Relaxed structures: GeMg2Se3

Films of GeMg2Se3 with (11-20) faces were cut to different thicknesses. Each has the bulk's composition, and bare surfaces. Indices refer to the conventional cell of the ordered crystal (P-3m1). The in-plane lattice was held at the bulk's, and all atoms relaxed.

The (11-20) surface of GeMg2Se3 (P-3m1), 3.9 Å film, relaxed in PBE (GPAW):
12
Lattice="9.6526 0 0 0 6.832 0 0 0 14.9727" pbc="T T F"
Se 4.826 3.416 6.3
Se 8.042 0.7 6.355
Se 1.61 6.132 6.355
Ge 0 3.416 6.818
Mg 3.222 1.342 7.185
Mg 6.431 5.49 7.185
Mg 6.431 2.074 7.787
Mg 3.222 4.758 7.787
Ge 0 0 8.154
Se 1.61 2.716 8.618
Se 8.042 4.116 8.618
Se 4.826 0 8.673

The (11-20) surface of GeMg2Se3 (P-3m1), 5.9 Å film, relaxed in PBE (GPAW):
18
Lattice="9.6526 0 0 0 6.832 0 0 0 16.9455" pbc="T T F"
Se 7.943 1.01 6.534
Ge 0 3.416 6.464
Se 4.826 3.416 6.53
Se 1.71 5.822 6.534
Mg 3.214 1.227 6.754
Mg 6.438 5.605 6.754
Ge 0 0 8.473
Se 4.826 0 8.473
Mg 6.416 2.204 8.473
Se 1.461 2.404 8.473
Se 8.192 4.428 8.473
Mg 3.236 4.628 8.473
Mg 3.214 1.227 10.191
Mg 6.438 5.605 10.191
Se 7.943 1.01 10.412
Se 4.826 3.416 10.416
Se 1.71 5.822 10.412
Ge 0 3.416 10.482

The (11-20) surface of GeMg2Se3 (P-3m1), 7.9 Å film, relaxed in PBE (GPAW):
24
Lattice="9.6526 0 0 0 6.832 0 0 0 18.9182" pbc="T T F"
Se 7.916 0.888 6.249
Se 1.736 5.944 6.249
Se 4.826 3.416 6.275
Ge 0 3.416 6.593
Mg 3.268 1.242 6.908
Mg 6.385 5.59 6.908
Ge 0 0 7.946
Mg 6.419 2.208 7.958
Mg 3.233 4.624 7.958
Se 1.562 2.474 8.365
Se 8.091 4.358 8.365
Se 4.826 0 8.609
Se 4.826 3.416 10.309
Se 8.091 0.942 10.553
Se 1.562 5.89 10.553
Mg 3.233 1.208 10.961
Ge 0 3.416 10.973
Mg 6.419 5.624 10.961
Mg 6.385 2.174 12.01
Mg 3.268 4.658 12.01
Ge 0 0 12.325
Se 4.826 0 12.643
Se 1.736 2.528 12.669
Se 7.916 4.304 12.669
